Relaxed structures: Li3As

Films of Li3As with (11-20) faces were cut to different thicknesses. Each has the bulk's composition, and bare surfaces. The in-plane lattice was held at the bulk's, and all atoms relaxed.

Li3As (P6/mmm), relaxed in PBE+D3(BJ) (SIESTA):
{"group": "P6/mmm", "cell": {"a": 4.455, "c": 4.839}, "sites": [["As", "1a", 0, 0, 0], ["Li", "1b", 0, 0, 0.5], ["Li", "2c", "1/3", "2/3", 0]]}

The (11-20) surface of Li3As (P6/mmm), 4.5 Å film, relaxed in PBE (GPAW):
8
Lattice="4.9305 0 0 0 7.8536 0 0 0 15.2579" pbc="T T F"
Li 0 1.573 6.404
Li 0 6.28 6.404
As 0 3.927 6.954
Li 2.465 3.927 6.958
As 0 0 8.303
Li 2.465 0 8.3
Li 0 2.353 8.854
Li 0 5.5 8.854

The (11-20) surface of Li3As (P6/mmm), 4.5 Å film, relaxed in PBE+D3(BJ) (SIESTA):
8
Lattice="4.8393 0 0 0 7.717 0 0 0 15.2579" pbc="T T F"
Li 0 1.505 6.399
Li 0 6.212 6.399
As 0 3.858 6.895
Li 2.42 3.858 7.004
Li 2.42 0 8.254
As 0 0 8.363
Li 0 2.354 8.859
Li 0 5.363 8.859

The (11-20) surface of Li3As (P6/mmm), 6.8 Å film, relaxed in PBE (GPAW):
12
Lattice="4.9305 0 0 0 7.8536 0 0 0 17.5159" pbc="T T F"
Li 2.465 3.927 6.367
As 0 3.927 6.482
Li 0 1.527 6.591
Li 0 6.327 6.591
As 0 0 8.758
Li 2.465 0 8.758
Li 0 2.72 8.758
Li 0 5.133 8.758
Li 0 1.527 10.924
Li 0 6.327 10.924
As 0 3.927 11.034
Li 2.465 3.927 11.149

The (11-20) surface of Li3As (P6/mmm), 6.8 Å film, relaxed in PBE+D3(BJ) (SIESTA):
12
Lattice="4.8393 0 0 0 7.717 0 0 0 17.5159" pbc="T T F"
As 0 3.858 6.487
Li 0 1.478 6.568
Li 0 6.239 6.568
Li 2.42 3.858 6.732
As 0 0 8.758
Li 2.42 0 8.758
Li 0 2.658 8.758
Li 0 5.059 8.758
Li 2.42 3.858 10.784
Li 0 1.478 10.948
Li 0 6.239 10.948
As 0 3.858 11.029

The (11-20) surface of Li3As (P6/mmm), 9.0 Å film, relaxed in PBE (GPAW):
16
Lattice="4.9305 0 0 0 7.8536 0 0 0 19.7738" pbc="T T F"
Li 0 1.528 6.548
Li 2.465 3.927 6.506
Li 0 6.326 6.548
As 0 3.927 6.618
As 0 0 8.593
Li 2.465 0 8.672
Li 0 2.654 8.823
Li 0 5.2 8.823
Li 0 1.273 10.95
Li 0 6.581 10.95
Li 2.465 3.927 11.102
As 0 3.927 11.181
As 0 0 13.156
Li 0 2.399 13.226
Li 0 5.455 13.226
Li 2.465 0 13.268

The (11-20) surface of Li3As (P6/mmm), 9.0 Å film, relaxed in PBE+D3(BJ) (SIESTA):
16
Lattice="4.8393 0 0 0 7.717 0 0 0 19.7738" pbc="T T F"
Li 0 1.479 6.55
Li 0 6.238 6.55
As 0 3.858 6.642
Li 2.42 3.858 6.797
As 0 0 8.622
Li 2.42 0 8.812
Li 0 2.6 8.833
Li 0 5.117 8.833
Li 0 1.259 10.941
Li 0 6.458 10.941
Li 2.42 3.858 10.962
As 0 3.858 11.152
Li 2.42 0 12.977
As 0 0 13.132
Li 0 2.38 13.224
Li 0 5.337 13.224

The (11-20) surface of Li3As (P6/mmm), 11.3 Å film, relaxed in PBE (GPAW):
20
Lattice="4.9305 0 0 0 7.8536 0 0 0 22.0318" pbc="T T F"
Li 2.465 3.927 6.404
As 0 3.927 6.545
Li 0 1.526 6.555
Li 0 6.328 6.555
As 0 0 8.658
Li 2.465 0 8.65
Li 0 2.664 8.781
Li 0 5.189 8.781
Li 0 1.324 11.016
As 0 3.927 11.016
Li 2.465 3.927 11.016
Li 0 6.529 11.016
Li 0 2.664 13.251
Li 0 5.189 13.251
As 0 0 13.374
Li 2.465 0 13.382
Li 0 1.526 15.477
As 0 3.927 15.487
Li 0 6.328 15.477
Li 2.465 3.927 15.627

The (11-20) surface of Li3As (P6/mmm), 11.3 Å film, relaxed in PBE+D3(BJ) (SIESTA):
20
Lattice="4.8393 0 0 0 7.717 0 0 0 22.0318" pbc="T T F"
Li 0 1.475 6.574
As 0 3.858 6.585
Li 0 6.242 6.574
Li 2.42 3.858 6.745
As 0 0 8.703
Li 2.42 0 8.762
Li 0 2.612 8.809
Li 0 5.105 8.809
Li 0 1.301 11.016
As 0 3.858 11.016
Li 2.42 3.858 11.016
Li 0 6.416 11.016
Li 0 2.612 13.222
Li 0 5.105 13.222
As 0 0 13.329
Li 2.42 0 13.27
Li 2.42 3.858 15.287
As 0 3.858 15.447
Li 0 1.475 15.458
Li 0 6.242 15.458
